Relaxed structures: AlBNP

A uniaxial stress strained AlBNP along [001]. Positive strain is tensile. Indices refer to the conventional cell of the ordered crystal (Pmm2). The atoms and the rest of the lattice relaxed, so that the only stress is the imposed one.

AlBNP (Pmm2), relaxed in r2SCAN (our DFT code):
{"group": "Pmm2", "cell": {"a": 2.767, "b": 3.361, "c": 4.797}, "sites": [["Al", "1a", 0, 0, 0.9129], ["B", "1d", 0.5, 0.5, 0.5483], ["N", "1b", 0, 0.5, 0.7237], ["P", "1c", 0.5, 0, 0.3151]]}

AlBNP (Pmm2), relaxed in OFR2 (VASP):
{"group": "Pmm2", "cell": {"a": 2.775, "b": 3.363, "c": 4.81}, "sites": [["Al", "1a", 0, 0, 0.9144], ["B", "1d", 0.5, 0.5, 0.5467], ["N", "1b", 0, 0.5, 0.7238], ["P", "1c", 0.5, 0, 0.3151]]}

AlBNP (Pmm2), relaxed in LDA (CP2K):
{"group": "Pmm2", "cell": {"a": 2.728, "b": 3.341, "c": 4.754}, "sites": [["Al", "1a", 0, 0, 0.913], ["B", "1d", 0.5, 0.5, 0.5481], ["N", "1b", 0, 0.5, 0.7226], ["P", "1c", 0.5, 0, 0.3164]]}

AlBNP (Pmm2), -2.4% uniaxial strain along [001], relaxed in r2SCAN (our DFT code):
{"group": "Pmm2", "cell": {"a": 2.768, "b": 3.404, "c": 4.682}, "sites": [["Al", "1a", 0, 0, 0.9095], ["B", "1d", 0.5, 0.5, 0.5477], ["N", "1b", 0, 0.5, 0.7265], ["P", "1c", 0.5, 0, 0.3162]]}

AlBNP (Pmm2), -2.4% uniaxial strain along [001], relaxed in PBEsol (our DFT code):
{"group": "Pmm2", "cell": {"a": 2.74, "b": 3.43, "c": 4.666}, "sites": [["Al", "1a", 0, 0, 0.9067], ["B", "1d", 0.5, 0.5, 0.548], ["N", "1b", 0, 0.5, 0.7256], ["P", "1c", 0.5, 0, 0.3197]]}

AlBNP (Pmm2), -2.4% uniaxial strain along [001], relaxed in OFR2 (VASP):
{"group": "Pmm2", "cell": {"a": 2.776, "b": 3.406, "c": 4.694}, "sites": [["Al", "1a", 0, 0, 0.9109], ["B", "1d", 0.5, 0.5, 0.5461], ["N", "1b", 0, 0.5, 0.7267], ["P", "1c", 0.5, 0, 0.3163]]}

AlBNP (Pmm2), -2.4% uniaxial strain along [001], relaxed in LDA (CP2K):
{"group": "Pmm2", "cell": {"a": 2.73, "b": 3.384, "c": 4.64}, "sites": [["Al", "1a", 0, 0, 0.9096], ["B", "1d", 0.5, 0.5, 0.5474], ["N", "1b", 0, 0.5, 0.7254], ["P", "1c", 0.5, 0, 0.3176]]}

AlBNP (Pmm2), -1.2% uniaxial strain along [001], relaxed in r2SCAN (our DFT code):
{"group": "Pmm2", "cell": {"a": 2.769, "b": 3.38, "c": 4.739}, "sites": [["Al", "1a", 0, 0, 0.9114], ["B", "1d", 0.5, 0.5, 0.5481], ["N", "1b", 0, 0.5, 0.7251], ["P", "1c", 0.5, 0, 0.3155]]}

AlBNP (Pmm2), -1.2% uniaxial strain along [001], relaxed in PBEsol (our DFT code):
{"group": "Pmm2", "cell": {"a": 2.74, "b": 3.406, "c": 4.723}, "sites": [["Al", "1a", 0, 0, 0.9088], ["B", "1d", 0.5, 0.5, 0.5483], ["N", "1b", 0, 0.5, 0.724], ["P", "1c", 0.5, 0, 0.3188]]}

AlBNP (Pmm2), -1.2% uniaxial strain along [001], relaxed in OFR2 (VASP):
{"group": "Pmm2", "cell": {"a": 2.776, "b": 3.383, "c": 4.752}, "sites": [["Al", "1a", 0, 0, 0.9128], ["B", "1d", 0.5, 0.5, 0.5464], ["N", "1b", 0, 0.5, 0.7251], ["P", "1c", 0.5, 0, 0.3156]]}

AlBNP (Pmm2), -1.2% uniaxial strain along [001], relaxed in LDA (CP2K):
{"group": "Pmm2", "cell": {"a": 2.729, "b": 3.361, "c": 4.697}, "sites": [["Al", "1a", 0, 0, 0.9115], ["B", "1d", 0.5, 0.5, 0.5478], ["N", "1b", 0, 0.5, 0.7239], ["P", "1c", 0.5, 0, 0.3169]]}

AlBNP (Pmm2), +1.2% uniaxial strain along [001], relaxed in r2SCAN (our DFT code):
{"group": "Pmm2", "cell": {"a": 2.765, "b": 3.342, "c": 4.854}, "sites": [["Al", "1a", 0, 0, 0.9143], ["B", "1d", 0.5, 0.5, 0.5486], ["N", "1b", 0, 0.5, 0.7224], ["P", "1c", 0.5, 0, 0.3146]]}

AlBNP (Pmm2), +1.2% uniaxial strain along [001], relaxed in PBEsol (our DFT code):
{"group": "Pmm2", "cell": {"a": 2.737, "b": 3.364, "c": 4.838}, "sites": [["Al", "1a", 0, 0, 0.9122], ["B", "1d", 0.5, 0.5, 0.5489], ["N", "1b", 0, 0.5, 0.7212], ["P", "1c", 0.5, 0, 0.3177]]}

AlBNP (Pmm2), +1.2% uniaxial strain along [001], relaxed in OFR2 (VASP):
{"group": "Pmm2", "cell": {"a": 2.773, "b": 3.342, "c": 4.867}, "sites": [["Al", "1a", 0, 0, 0.9159], ["B", "1d", 0.5, 0.5, 0.5471], ["N", "1b", 0, 0.5, 0.7225], ["P", "1c", 0.5, 0, 0.3146]]}

AlBNP (Pmm2), +1.2% uniaxial strain along [001], relaxed in LDA (CP2K):
{"group": "Pmm2", "cell": {"a": 2.727, "b": 3.321, "c": 4.811}, "sites": [["Al", "1a", 0, 0, 0.9144], ["B", "1d", 0.5, 0.5, 0.5484], ["N", "1b", 0, 0.5, 0.7212], ["P", "1c", 0.5, 0, 0.3159]]}

AlBNP (Pmm2), +2.4% uniaxial strain along [001], relaxed in r2SCAN (our DFT code):
{"group": "Pmm2", "cell": {"a": 2.763, "b": 3.322, "c": 4.912}, "sites": [["Al", "1a", 0, 0, 0.916], ["B", "1d", 0.5, 0.5, 0.5488], ["N", "1b", 0, 0.5, 0.7211], ["P", "1c", 0.5, 0, 0.3141]]}

AlBNP (Pmm2), +2.4% uniaxial strain along [001], relaxed in PBEsol (our DFT code):
{"group": "Pmm2", "cell": {"a": 2.736, "b": 3.342, "c": 4.895}, "sites": [["Al", "1a", 0, 0, 0.9139], ["B", "1d", 0.5, 0.5, 0.5491], ["N", "1b", 0, 0.5, 0.7198], ["P", "1c", 0.5, 0, 0.3172]]}

AlBNP (Pmm2), +2.4% uniaxial strain along [001], relaxed in OFR2 (VASP):
{"group": "Pmm2", "cell": {"a": 2.771, "b": 3.321, "c": 4.925}, "sites": [["Al", "1a", 0, 0, 0.9175], ["B", "1d", 0.5, 0.5, 0.5474], ["N", "1b", 0, 0.5, 0.7211], ["P", "1c", 0.5, 0, 0.3141]]}

AlBNP (Pmm2), +2.4% uniaxial strain along [001], relaxed in LDA (CP2K):
{"group": "Pmm2", "cell": {"a": 2.725, "b": 3.299, "c": 4.868}, "sites": [["Al", "1a", 0, 0, 0.9162], ["B", "1d", 0.5, 0.5, 0.5486], ["N", "1b", 0, 0.5, 0.7199], ["P", "1c", 0.5, 0, 0.3153]]}

AlBNP (Pmm2), +2.4% uniaxial strain along [001], other dimensions held, relaxed in r2SCAN (our DFT code):
{"group": "Pmm2", "cell": {"a": 2.766, "b": 3.362, "c": 4.912}, "sites": [["Al", "1a", 0, 0, 0.914], ["B", "1d", 0.5, 0.5, 0.5492], ["N", "1b", 0, 0.5, 0.7218], ["P", "1c", 0.5, 0, 0.3151]]}

AlBNP (Pmm2), +2.4% uniaxial strain along [001], other dimensions held, relaxed in PBEsol (our DFT code):
{"group": "Pmm2", "cell": {"a": 2.739, "b": 3.384, "c": 4.895}, "sites": [["Al", "1a", 0, 0, 0.9117], ["B", "1d", 0.5, 0.5, 0.5494], ["N", "1b", 0, 0.5, 0.7204], ["P", "1c", 0.5, 0, 0.3184]]}

AlBNP (Pmm2), +2.4% uniaxial strain along [001], other dimensions held, relaxed in OFR2 (VASP):
{"group": "Pmm2", "cell": {"a": 2.774, "b": 3.363, "c": 4.925}, "sites": [["Al", "1a", 0, 0, 0.9154], ["B", "1d", 0.5, 0.5, 0.5476], ["N", "1b", 0, 0.5, 0.7218], ["P", "1c", 0.5, 0, 0.3151]]}

AlBNP (Pmm2), +2.4% uniaxial strain along [001], other dimensions held, relaxed in LDA (CP2K):
{"group": "Pmm2", "cell": {"a": 2.728, "b": 3.34, "c": 4.868}, "sites": [["Al", "1a", 0, 0, 0.9142], ["B", "1d", 0.5, 0.5, 0.5489], ["N", "1b", 0, 0.5, 0.7205], ["P", "1c", 0.5, 0, 0.3165]]}
